Relaxed structures: InAlBP3

In InAlBP3, every P atom was replaced by As or Sb. Each began in the structure of InAlBP3, and the atoms and the lattice relaxed within its symmetry.

InAlBP3 (Pmn21), relaxed in PBEsol (our DFT code):
{"group": "Pmn2_1", "cell": {"a": 3.685, "b": 11.437, "c": 5.243}, "sites": [["Al", "2a", 0, 0.9042, 0.9905], ["B", "2a", 0, 0.5643, 0.0227], ["In", "2a", 0, 0.2715, 0.0087], ["P", "2a", 0, 0.0773, 0.2308], ["P", "2a", 0, 0.446, 0.3076], ["P", "2a", 0, 0.719, 0.1897]]}

InAlBP3 (Pmn21), relaxed in optPBE-vdW (VASP):
{"group": "Pmn2_1", "cell": {"a": 3.75, "b": 11.524, "c": 5.328}, "sites": [["Al", "2a", 0, 0.9058, 0.988], ["B", "2a", 0, 0.5656, 0.0254], ["In", "2a", 0, 0.2705, 0.0063], ["P", "2a", 0, 0.0762, 0.2347], ["P", "2a", 0, 0.4457, 0.3064], ["P", "2a", 0, 0.7211, 0.189]]}

InAlBP3 (Pmn21), relaxed in r2SCAN+D3(BJ)-ATM (our DFT code):
{"group": "Pmn2_1", "cell": {"a": 3.7, "b": 11.413, "c": 5.263}, "sites": [["Al", "2a", 0, 0.9056, 0.9894], ["B", "2a", 0, 0.5654, 0.024], ["In", "2a", 0, 0.2706, 0.0072], ["P", "2a", 0, 0.077, 0.2333], ["P", "2a", 0, 0.4453, 0.3057], ["P", "2a", 0, 0.721, 0.1904]]}

InAlBAs3 (Pmn21), relaxed in PBEsol (our DFT code):
{"group": "Pmn2_1", "cell": {"a": 3.85, "b": 11.876, "c": 5.466}, "sites": [["Al", "2a", 0, 0.9053, 0.9883], ["As", "2a", 0, 0.0773, 0.2312], ["As", "2a", 0, 0.4441, 0.3068], ["As", "2a", 0, 0.7216, 0.1934], ["B", "2a", 0, 0.5655, 0.0231], ["In", "2a", 0, 0.2706, 0.0073]]}

InAlBAs3 (Pmn21), relaxed in optPBE-vdW (VASP):
{"group": "Pmn2_1", "cell": {"a": 3.931, "b": 12.028, "c": 5.575}, "sites": [["Al", "2a", 0, 0.9067, 0.9865], ["As", "2a", 0, 0.0765, 0.2346], ["As", "2a", 0, 0.4437, 0.3057], ["As", "2a", 0, 0.7235, 0.1932], ["B", "2a", 0, 0.5666, 0.0249], ["In", "2a", 0, 0.2698, 0.0051]]}

InAlBAs3 (Pmn21), relaxed in r2SCAN+D3(BJ)-ATM (our DFT code):
{"group": "Pmn2_1", "cell": {"a": 3.861, "b": 11.841, "c": 5.48}, "sites": [["Al", "2a", 0, 0.9067, 0.9876], ["As", "2a", 0, 0.077, 0.2338], ["As", "2a", 0, 0.4433, 0.3046], ["As", "2a", 0, 0.7236, 0.1941], ["B", "2a", 0, 0.5666, 0.024], ["In", "2a", 0, 0.2696, 0.0059]]}

InAlBSb3 (Pmn21), relaxed in PBEsol (our DFT code):
{"group": "Pmn2_1", "cell": {"a": 4.171, "b": 12.86, "c": 5.902}, "sites": [["Al", "2a", 0, 0.9041, 0.9896], ["B", "2a", 0, 0.5648, 0.0186], ["In", "2a", 0, 0.2699, 0.0078], ["Sb", "2a", 0, 0.0783, 0.229], ["Sb", "2a", 0, 0.4417, 0.3043], ["Sb", "2a", 0, 0.7214, 0.2008]]}

InAlBSb3 (Pmn21), relaxed in optPBE-vdW (VASP):
{"group": "Pmn2_1", "cell": {"a": 4.259, "b": 13.062, "c": 6.034}, "sites": [["Al", "2a", 0, 0.9056, 0.9886], ["B", "2a", 0, 0.5659, 0.0201], ["In", "2a", 0, 0.2695, 0.0062], ["Sb", "2a", 0, 0.0781, 0.2317], ["Sb", "2a", 0, 0.4416, 0.303], ["Sb", "2a", 0, 0.7232, 0.2003]]}

InAlBSb3 (Pmn21), relaxed in r2SCAN+D3(BJ)-ATM (our DFT code):
{"group": "Pmn2_1", "cell": {"a": 4.186, "b": 12.849, "c": 5.929}, "sites": [["Al", "2a", 0, 0.9055, 0.9893], ["B", "2a", 0, 0.5659, 0.0193], ["In", "2a", 0, 0.269, 0.0064], ["Sb", "2a", 0, 0.0782, 0.2315], ["Sb", "2a", 0, 0.441, 0.302], ["Sb", "2a", 0, 0.7232, 0.2015]]}

InAlBAs3 (Pmn21), held on the lattice of InAlBP3, relaxed in r2SCAN (our DFT code):
{"group": "Pmn2_1", "cell": {"a": 3.717, "b": 11.442, "c": 5.282}, "sites": [["Al", "2a", 0, 0.9042, 0.9891], ["As", "2a", 0, 0.0749, 0.2316], ["As", "2a", 0, 0.4439, 0.3075], ["As", "2a", 0, 0.7219, 0.1919], ["B", "2a", 0, 0.5643, 0.019], ["In", "2a", 0, 0.2689, 0.0109]]}

InAlBAs3 (Pmn21), held on the lattice of InAlBP3, relaxed in PBEsol (our DFT code):
{"group": "Pmn2_1", "cell": {"a": 3.685, "b": 11.437, "c": 5.243}, "sites": [["Al", "2a", 0, 0.9014, 0.9899], ["As", "2a", 0, 0.074, 0.228], ["As", "2a", 0, 0.4445, 0.3095], ["As", "2a", 0, 0.719, 0.1913], ["B", "2a", 0, 0.5624, 0.0171], ["In", "2a", 0, 0.2691, 0.0142]]}

InAlBAs3 (Pmn21), held on the lattice of InAlBP3, relaxed in optPBE-vdW (VASP):
{"group": "Pmn2_1", "cell": {"a": 3.749, "b": 11.524, "c": 5.328}, "sites": [["Al", "2a", 0, 0.9033, 0.9879], ["As", "2a", 0, 0.0735, 0.2322], ["As", "2a", 0, 0.4441, 0.3084], ["As", "2a", 0, 0.7214, 0.1915], ["B", "2a", 0, 0.5637, 0.0186], ["In", "2a", 0, 0.2684, 0.0115]]}

InAlBAs3 (Pmn21), held on the lattice of InAlBP3, relaxed in r2SCAN+D3(BJ)-ATM (our DFT code):
{"group": "Pmn2_1", "cell": {"a": 3.7, "b": 11.413, "c": 5.263}, "sites": [["Al", "2a", 0, 0.9038, 0.9893], ["As", "2a", 0, 0.0745, 0.2313], ["As", "2a", 0, 0.4439, 0.3075], ["As", "2a", 0, 0.7215, 0.1918], ["B", "2a", 0, 0.564, 0.0185], ["In", "2a", 0, 0.2687, 0.0116]]}
